Relaxed structures: MgHfO3

One point defect at a time was put into MgHfO3: Hf-on-Mg antisite; Hf vacancy; Hf interstitial. The perfect cell has 40 atoms. Its lattice was held, and the atoms relaxed.

MgHfO3 (R-3), relaxed in r2SCAN:
{"group": "R-3", "cell": {"a": 5.303, "c": 14.12}, "sites": [["Hf", "6c", 0, 0, 0.3564], ["Mg", "6c", 0, 0, 0.145], ["O", "18f", 0.0057, 0.3028, 0.2513]]}

A neutral Hf-on-Mg antisite in MgHfO3 (R-3), 40-atom cell, relaxed in r2SCAN:
{"group": "R3", "cell": {"a": 10.606, "c": 14.12}, "sites": [["Hf", "3a", 0, 0, 0.3575], ["Hf", "3a", 0, 0, 0.6455], ["Hf", "3a", 0, 0, 0.8423], ["Hf", "9b", 0.1661, 0.8325, 0.6891], ["Hf", "9b", 0.1675, 0.8322, 0.9782], ["Mg", "3a", 0, 0, 0.1444], ["Mg", "9b", 0.0017, 0.5, 0.8558], ["Mg", "9b", 0.0119, 0.505, 0.1458], ["O", "9b", 0.0035, 0.3511, 0.7488], ["O", "9b", 0.0175, 0.8351, 0.08], ["O", "9b", 0.0178, 0.6814, 0.5849], ["O", "9b", 0.0181, 0.1866, 0.5855], ["O", "9b", 0.15, 0.0016, 0.2524], ["O", "9b", 0.1626, 0.162, 0.7522], ["O", "9b", 0.1629, 0.4835, 0.5814], ["O", "9b", 0.1712, 0.6877, 0.0827]]}

A neutral Hf-on-Mg antisite in MgHfO3 (R-3), 40-atom cell, relaxed in PBEsol:
{"group": "R3", "cell": {"a": 10.602, "c": 14.09}, "sites": [["Hf", "3a", 0, 0, 0.358], ["Hf", "3a", 0, 0, 0.6445], ["Hf", "3a", 0, 0, 0.844], ["Hf", "9b", 0.0001, 0.501, 0.3559], ["Hf", "9b", 0.1676, 0.8322, 0.9782], ["Mg", "3a", 0, 0, 0.1444], ["Mg", "9b", 0.002, 0.5005, 0.8559], ["Mg", "9b", 0.0112, 0.5046, 0.1453], ["O", "9b", 0.0039, 0.3512, 0.7487], ["O", "9b", 0.0177, 0.8349, 0.08], ["O", "9b", 0.0185, 0.1861, 0.585], ["O", "9b", 0.0187, 0.6819, 0.5847], ["O", "9b", 0.1497, 0.0013, 0.2528], ["O", "9b", 0.1597, 0.1595, 0.7521], ["O", "9b", 0.1638, 0.4841, 0.5818], ["O", "9b", 0.1706, 0.6879, 0.0825]]}

A neutral Hf-on-Mg antisite in MgHfO3 (R-3), 40-atom cell, relaxed in r2SCAN+D3(BJ):
{"group": "R3", "cell": {"a": 10.577, "c": 14.056}, "sites": [["Hf", "3a", 0, 0, 0.3582], ["Hf", "3a", 0, 0, 0.6449], ["Hf", "3a", 0, 0, 0.8423], ["Hf", "9b", 0.1661, 0.8324, 0.6893], ["Hf", "9b", 0.1676, 0.8322, 0.978], ["Mg", "3a", 0, 0, 0.1448], ["Mg", "9b", 0.0018, 0.5002, 0.8558], ["Mg", "9b", 0.0118, 0.5047, 0.1458], ["O", "9b", 0.0033, 0.3511, 0.7491], ["O", "9b", 0.0177, 0.8355, 0.0802], ["O", "9b", 0.0178, 0.1868, 0.5854], ["O", "9b", 0.0178, 0.6816, 0.5846], ["O", "9b", 0.1496, 0.0009, 0.2524], ["O", "9b", 0.163, 0.1618, 0.752], ["O", "9b", 0.163, 0.4833, 0.5812], ["O", "9b", 0.1706, 0.6876, 0.083]]}

A neutral Hf vacancy in MgHfO3 (R-3), 40-atom cell, spin-polarized, relaxed in r2SCAN:
{"group": "R3", "cell": {"a": 10.606, "c": 14.12}, "sites": [["Hf", "3a", 0, 0, 0.3568], ["Hf", "9b", 0.0021, 0.4978, 0.6437], ["Hf", "9b", 0.011, 0.5104, 0.358], ["Mg", "3a", 0, 0, 0.143], ["Mg", "3a", 0, 0, 0.8404], ["Mg", "9b", 0.0049, 0.5003, 0.1426], ["Mg", "9b", 0.0082, 0.5082, 0.853], ["O", "9b", 0.0011, 0.6528, 0.2544], ["O", "9b", 0.0067, 0.3533, 0.7474], ["O", "9b", 0.0133, 0.8304, 0.0801], ["O", "9b", 0.0157, 0.2083, 0.5806], ["O", "9b", 0.151, 0.0048, 0.2511], ["O", "9b", 0.1595, 0.1593, 0.7609], ["O", "9b", 0.1611, 0.4754, 0.5832], ["O", "9b", 0.172, 0.6877, 0.0837]]}

A neutral Hf vacancy in MgHfO3 (R-3), 40-atom cell, spin-polarized, relaxed in PBEsol:
{"group": "R3", "cell": {"a": 10.602, "c": 14.09}, "sites": [["Hf", "3a", 0, 0, 0.3563], ["Hf", "9b", 0.0024, 0.4981, 0.6443], ["Hf", "9b", 0.0135, 0.5121, 0.3573], ["Mg", "3a", 0, 0, 0.1417], ["Mg", "3a", 0, 0, 0.8386], ["Mg", "9b", 0.0062, 0.5011, 0.1421], ["Mg", "9b", 0.0077, 0.5064, 0.8543], ["O", "9b", 0.001, 0.6535, 0.2546], ["O", "9b", 0.0077, 0.3538, 0.7476], ["O", "9b", 0.0135, 0.8303, 0.0794], ["O", "9b", 0.018, 0.2139, 0.5811], ["O", "9b", 0.1509, 0.0058, 0.2513], ["O", "9b", 0.1605, 0.1586, 0.7603], ["O", "9b", 0.1641, 0.4785, 0.5838], ["O", "9b", 0.1731, 0.6892, 0.0839]]}

A neutral Hf vacancy in MgHfO3 (R-3), 40-atom cell, spin-polarized, relaxed in r2SCAN+D3(BJ):
{"group": "R3", "cell": {"a": 10.577, "c": 14.056}, "sites": [["Hf", "3a", 0, 0, 0.357], ["Hf", "9b", 0.0023, 0.4981, 0.6435], ["Hf", "9b", 0.0114, 0.5104, 0.3582], ["Mg", "3a", 0, 0, 0.1429], ["Mg", "3a", 0, 0, 0.841], ["Mg", "9b", 0.0051, 0.5004, 0.1428], ["Mg", "9b", 0.0081, 0.5083, 0.853], ["O", "9b", 0.0013, 0.6526, 0.2539], ["O", "9b", 0.0063, 0.3532, 0.7477], ["O", "9b", 0.0132, 0.8305, 0.0802], ["O", "9b", 0.015, 0.2068, 0.5808], ["O", "9b", 0.1509, 0.0044, 0.2509], ["O", "9b", 0.1593, 0.1582, 0.7606], ["O", "9b", 0.1614, 0.4753, 0.5831], ["O", "9b", 0.1715, 0.6875, 0.0838]]}

A neutral Hf interstitial in MgHfO3 (R-3), 40-atom cell, spin-polarized, relaxed in r2SCAN:
{"group": "R-3", "cell": {"a": 10.606, "c": 14.12}, "sites": [["Hf", "3b", 0, 0, 0.5], ["Hf", "6c", 0, 0, 0.1096], ["Hf", "18f", 0.0088, 0.5066, 0.8543], ["Mg", "6c", 0, 0, 0.3148], ["Mg", "18f", 0.0036, 0.5036, 0.3565], ["O", "18f", 0.0092, 0.3547, 0.2506], ["O", "18f", 0.0104, 0.1579, 0.7632], ["O", "18f", 0.0113, 0.8374, 0.5846], ["O", "18f", 0.0193, 0.1967, 0.0816]]}

A neutral Hf interstitial in MgHfO3 (R-3), 40-atom cell, spin-polarized, relaxed in PBEsol:
{"group": "R-3", "cell": {"a": 10.602, "c": 14.09}, "sites": [["Hf", "3b", 0, 0, 0.5], ["Hf", "6c", 0, 0, 0.1135], ["Hf", "18f", 0.0067, 0.5064, 0.8529], ["Mg", "6c", 0, 0, 0.315], ["Mg", "18f", 0.0038, 0.5038, 0.3579], ["O", "18f", 0.0107, 0.1568, 0.7659], ["O", "18f", 0.0107, 0.3221, 0.5845], ["O", "18f", 0.0122, 0.8394, 0.586], ["O", "18f", 0.0204, 0.1959, 0.0803]]}

A neutral Hf interstitial in MgHfO3 (R-3), 40-atom cell, spin-polarized, relaxed in r2SCAN+D3(BJ):
{"group": "R-3", "cell": {"a": 10.577, "c": 14.056}, "sites": [["Hf", "3b", 0, 0, 0.5], ["Hf", "6c", 0, 0, 0.1101], ["Hf", "18f", 0.0088, 0.507, 0.8543], ["Mg", "6c", 0, 0, 0.3149], ["Mg", "18f", 0.0035, 0.504, 0.3567], ["O", "18f", 0.0097, 0.3551, 0.251], ["O", "18f", 0.0114, 0.8379, 0.5853], ["O", "18f", 0.0115, 0.1581, 0.7639], ["O", "18f", 0.0192, 0.1971, 0.0814]]}
